Crystal record: AgAuCrO4 (Pnma)

The starting structure is that of Ag2CrO4 (Pnma), with the Ag on one of its sites replaced by Au.

Method
VASP relaxed the atoms and the lattice in PBE+U, with PBE PAW potentials (O, Cr_pv, Ag, Au), a 520 eV cutoff, Gaussian smearing of 0.05 eV, U = 3.7 eV on Cr d and 2×4×4 k-points along the computed cell's own vectors. r2SCAN was run once at that geometry, with no U, from the same starting spins. Its potential for Cr has the 3p shell in the core. The spins are collinear and spin–orbit coupling is left out, so no moment has an orbital part. An atom's moment is the part within a sphere round it, so the atoms' moments needn't add up to the cell's.

Computing times, on virtual CPUs of a shared Intel Xeon server
Method | k-points | Work | Runs | Total CPU time
PBE+U (VASP) | 2×4×4 | 1 cell of 28 atoms, relaxed | 10 | 15 h
r2SCAN (VASP) | 2×4×4 | 1 cell of 28 atoms, fixed geometry | 1 | 2.3 h
A total includes any relaxation, mostly from another method's geometry, and further runs for band edges, spin states, other properties or references, whose cells and meshes can differ.

A machine-learned potential finds that the relaxed structure, once disturbed, distorts and gains about 47 meV per atom or more. The atoms moved far, or the cell changed much in shape, as it relaxed. So its bonds may not be those of the starting structure. The PBE+U formation energy is against the pure elements, each relaxed by the same method but with no U on Cr. It includes the fitted corrections of Wang et al. (2021) that the Materials Project uses: −0.687 eV for each O and −1.999 eV for each Cr. In a test on known compounds, such values lay typically 0.05 eV per atom from measured enthalpies, and over 0.18 in one case of ten. It doesn't show whether the crystal is stable against other compounds.

Structure
The crystal is orthorhombic, Pnma (No. 62), with a = 12.094 Å, b = 6.754 Å, c = 5.827 Å. These and the sites are of the conventional cell, and the computed one has 28 atoms.

Element | Site | Position | Spin moment in PBE+U (μB) | Spin moment in r2SCAN (μB)
O | 4c | 0.2015, 1/4, 0.8399 | 0.00 | 0.00
O | 4c | 0.3334, 1/4, 0.2001 | 0.00 | 0.00
O | 8d | 0.1002, 0.5456, 0.3166 | 0.00 | 0.00
Cr | 4c | 0.1704, 3/4, 0.4224 | 0.00 | 0.00
Ag | 4a | 0, 0, 0 | 0.00 | 0.00
Au | 4c | 0.1089, 1/4, 0.3398 | 0.00 | 0.00

Results
Net spin moment of the 28-atom cell: PBE+U gives 0.00 μB, r2SCAN gives 0.01 μB
Formation energy: PBE+U gives −0.996 eV/atom
Volume: PBE+U gives 17.00 Å³ per atom

In PBE+U the state given has no atom with a moment of 0.1 μB or more, and a gap at the computed k-points. Its spins started with sizes of 4 μB on Cr. The crystal was first relaxed from a start with parallel spins, and two other patterns of signs were then tried at that geometry. Both ended with much the same moments as the first. An order that wasn't tried may lie lower. The relaxation kept the symmetry of the atoms and their starting spins. Any distortions of under 0.02 Å were then averaged out.